Relaxed structures: ScPt2Zn3

In ScPt2Zn3, one Sc atom in 6 was replaced by Ti, Hf or Ta. All runs used one cell of 36 atoms, in which the atoms and the lattice relaxed.

Ti substituting for Sc in ScPt2Zn3 (P6/mmm), 1 in 6, spin-polarized, relaxed in r2SCAN:
{"group": "P6/mmm", "cell": {"a": 8.806, "c": 8.574}, "sites": [["Pt", "6j", 0, 0.3305, 0], ["Pt", "6k", 0, 0.3339, 0.5], ["Sc", "1b", 0, 0, 0.5], ["Sc", "2c", "1/3", "2/3", 0], ["Sc", "2d", "1/3", "2/3", 0.5], ["Ti", "1a", 0, 0, 0], ["Zn", "6i", 0, 0.5, 0.2485], ["Zn", "12o", 0.1664, 0.3329, 0.2507]]}

Ti substituting for Sc in ScPt2Zn3 (P6/mmm), 1 in 6, spin-polarized, relaxed in PBEsol:
{"group": "P6/mmm", "cell": {"a": 8.748, "c": 8.553}, "sites": [["Pt", "6j", 0, 0.3299, 0], ["Pt", "6k", 0, 0.3344, 0.5], ["Sc", "1b", 0, 0, 0.5], ["Sc", "2c", "1/3", "2/3", 0], ["Sc", "2d", "1/3", "2/3", 0.5], ["Ti", "1a", 0, 0, 0], ["Zn", "6i", 0, 0.5, 0.2478], ["Zn", "12o", 0.1657, 0.3314, 0.2509]]}

Hf substituting for Sc in ScPt2Zn3 (P6/mmm), 1 in 6, relaxed in r2SCAN:
{"group": "P6/mmm", "cell": {"a": 8.821, "c": 8.578}, "sites": [["Hf", "1a", 0, 0, 0], ["Pt", "6j", 0, 0.3314, 0], ["Pt", "6k", 0, 0.3347, 0.5], ["Sc", "1b", 0, 0, 0.5], ["Sc", "2c", "1/3", "2/3", 0], ["Sc", "2d", "1/3", "2/3", 0.5], ["Zn", "6i", 0, 0.5, 0.2484], ["Zn", "12o", 0.1655, 0.331, 0.2513]]}

Hf substituting for Sc in ScPt2Zn3 (P6/mmm), 1 in 6, relaxed in PBEsol:
{"group": "P6/mmm", "cell": {"a": 8.767, "c": 8.558}, "sites": [["Hf", "1a", 0, 0, 0], ["Pt", "6j", 0, 0.3313, 0], ["Pt", "6k", 0, 0.3344, 0.5], ["Sc", "1b", 0, 0, 0.5], ["Sc", "2c", "1/3", "2/3", 0], ["Sc", "2d", "1/3", "2/3", 0.5], ["Zn", "6i", 0, 0.5, 0.2485], ["Zn", "12o", 0.1658, 0.3317, 0.2513]]}

Ta substituting for Sc in ScPt2Zn3 (P6/mmm), 1 in 6, relaxed in r2SCAN:
{"group": "P-3m1", "cell": {"a": 8.763, "c": 8.576}, "sites": [["Pt", "6g", 0, 0.3293, 0], ["Pt", "6h", 0, 0.3348, 0.5], ["Sc", "1b", 0, 0, 0.5], ["Sc", "2d", "1/3", "2/3", 0.0019], ["Sc", "2d", "1/3", "2/3", 0.5006], ["Ta", "1a", 0, 0, 0], ["Zn", "6i", 0.0283, 0.5141, 0.7526], ["Zn", "6i", 0.1479, 0.2957, 0.7486], ["Zn", "6i", 0.1813, 0.3627, 0.252]]}

Ta substituting for Sc in ScPt2Zn3 (P6/mmm), 1 in 6, relaxed in PBEsol:
{"group": "P-3m1", "cell": {"a": 8.632, "c": 8.554}, "sites": [["Pt", "6g", 0, 0.3298, 0], ["Pt", "6h", 0, 0.3337, 0.5], ["Sc", "1b", 0, 0, 0.5], ["Sc", "2d", "1/3", "2/3", 0.0002], ["Sc", "2d", "1/3", "2/3", 0.5028], ["Ta", "1a", 0, 0, 0], ["Zn", "6i", 0.0578, 0.5289, 0.7519], ["Zn", "6i", 0.1312, 0.2623, 0.7495], ["Zn", "6i", 0.1981, 0.3961, 0.2515]]}
